Magnetic moments of Cs3Ni2F9 (P63/mmc)

The starting structure is that of Cs3Fe2F9 (P63/mmc), with Fe replaced by Ni.

Method
VASP relaxed the atoms and the lattice in PBE+U, with PBE PAW potentials (F, Ni_pv, Cs_sv), a 520 eV cutoff, Gaussian smearing of 0.05 eV, U = 6.2 eV on Ni d and 4×4×2 k-points along the computed cell's own vectors. r2SCAN was run once at that geometry, with no U, from the same starting spins. The spins are collinear and spin–orbit coupling is left out, so no moment has an orbital part. An atom's moment is the part within a sphere round it, so the atoms' moments needn't add up to the cell's. In a test, such moments on V to Ni lay typically 0.2 to 0.4 μB from measured ordered moments. In a test, a search of spin orders like the one below ended with antiparallel spins for three in four known antiferromagnets, and with parallel ones for seven in eight ferromagnets.

Computing times, on virtual CPUs of a shared Intel Xeon server
Method | k-points | Work | Runs | Total CPU time
PBE+U (VASP) | 4×4×2 | 1 cell of 28 atoms, relaxed | 12 | 10 h
r2SCAN (VASP) | 4×4×2 | 1 cell of 28 atoms, fixed geometry | 1 | 1.8 h
A total includes any relaxation, mostly from another method's geometry, and further runs for band edges, spin states, other properties or references, whose cells and meshes can differ.

The PBE+U formation energy is against the pure elements, each relaxed by the same method but with no U on Ni. It includes the fitted corrections of Wang et al. (2021) that the Materials Project uses: −0.462 eV for each F and −2.541 eV for each Ni. In a test on known compounds, such values lay typically 0.05 eV per atom from measured enthalpies, and over 0.18 in one case of ten. It doesn't show whether the crystal is stable against other compounds.

Results
Net spin moment of the 28-atom cell: PBE+U gives 12.00 μB, r2SCAN gives 4.00 μB
Formation energy: PBE+U gives −2.476 eV/atom
Volume: PBE+U gives 18.95 Å³ per atom

In PBE+U the state given has parallel spins, and a gap at the computed k-points. Its spins started with sizes of 1 μB on Ni. The crystal was first relaxed from a start with parallel spins, and two other patterns of signs were then tried at that geometry. The first state is the one given. The nearest other had antiparallel spins that cancel, and lay within 1 meV per atom of Ni of it, above or below. So small a difference leaves the true order open. The relaxation kept the symmetry of the atoms and their starting spins. Any distortions of under 0.02 Å were then averaged out. r2SCAN reached another spin state than PBE+U did.

Structure
The crystal is hexagonal, P63/mmc (No. 194), with a = 6.365 Å, c = 15.125 Å. These and the sites are of the conventional cell, and the computed one has 28 atoms.

Element | Site | Position | Spin moment in PBE+U (μB) | Spin moment in r2SCAN (μB)
F | 6h | 0.1326, 0.2652, 1/4 | 0.13 | 0.00
F | 12k | 0.2949, 0.1474, 0.0975 | 0.15 | −0.01
Ni | 4e | 0, 0, 0.1562 | 2.29 | 1.01
Cs | 2d | 2/3, 1/3, 1/4 | 0.00 | 0.00
Cs | 4f | 1/3, 2/3, 0.0673 | 0.00 | 0.00